Relaxed structures: Na3Li3As2

In Na3Li3As2, every As atom was replaced by P, Sb or Bi. Each began in the structure of Na3Li3As2, and the atoms and the lattice relaxed within its symmetry.

Na3Li3Sb2 (P3m1), held on the lattice of Na3Li3As2, relaxed in PBE (GPAW):
{"group": "P3m1", "cell": {"a": 4.798, "c": 8.466}, "sites": [["Li", "1a", 0, 0, 0.3906], ["Li", "1b", "1/3", "2/3", 0.7719], ["Li", "1c", "2/3", "1/3", 0.9003], ["Na", "1a", 0, 0, 0.0718], ["Na", "1b", "1/3", "2/3", 0.3381], ["Na", "1c", "2/3", "1/3", 0.5729], ["Sb", "1a", 0, 0, 0.7269], ["Sb", "1c", "2/3", "1/3", 0.2275]]}
